Relaxed structures: AlB7N8

In AlB7N8, every Al atom was replaced by Sc, In or Sb. Each began in the structure of AlB7N8, and the atoms and the lattice relaxed within its symmetry.

AlB7N8 (Pmm2), unstable to distortion according to a learned potential, relaxed in PBE+D3(BJ) (VASP):
{"group": "Pmm2", "cell": {"a": 2.576, "b": 13.309, "c": 4.53}, "sites": [["Al", "1b", 0, 0.5, 0.025], ["B", "1a", 0, 0, 0.0042], ["B", "1c", 0.5, 0, 0.5042], ["B", "1d", 0.5, 0.5, 0.5166], ["B", "2g", 0, 0.2513, 0.9882], ["B", "2h", 0.5, 0.2517, 0.4893], ["N", "1a", 0, 0, 0.337], ["N", "1b", 0, 0.5, 0.3867], ["N", "1c", 0.5, 0, 0.837], ["N", "1d", 0.5, 0.5, 0.8105], ["N", "2g", 0, 0.2509, 0.6561], ["N", "2h", 0.5, 0.2519, 0.1559]]}

SbB7N8 (Pmm2), held on the lattice of AlB7N8, relaxed in PBE+D3(BJ) (VASP):
{"group": "Pmm2", "cell": {"a": 2.576, "b": 13.304, "c": 4.53}, "sites": [["B", "1a", 0, 0, 0.0303], ["B", "1c", 0.5, 0, 0.5303], ["B", "1d", 0.5, 0.5, 0.4058], ["B", "2g", 0, 0.2645, 0.0204], ["B", "2h", 0.5, 0.26, 0.5196], ["N", "1a", 0, 0, 0.3631], ["N", "1b", 0, 0.5, 0.3425], ["N", "1c", 0.5, 0, 0.8631], ["N", "1d", 0.5, 0.5, 0.6832], ["N", "2g", 0, 0.2611, 0.6867], ["N", "2h", 0.5, 0.261, 0.1892], ["Sb", "1b", 0, 0.5, 0.95]]}
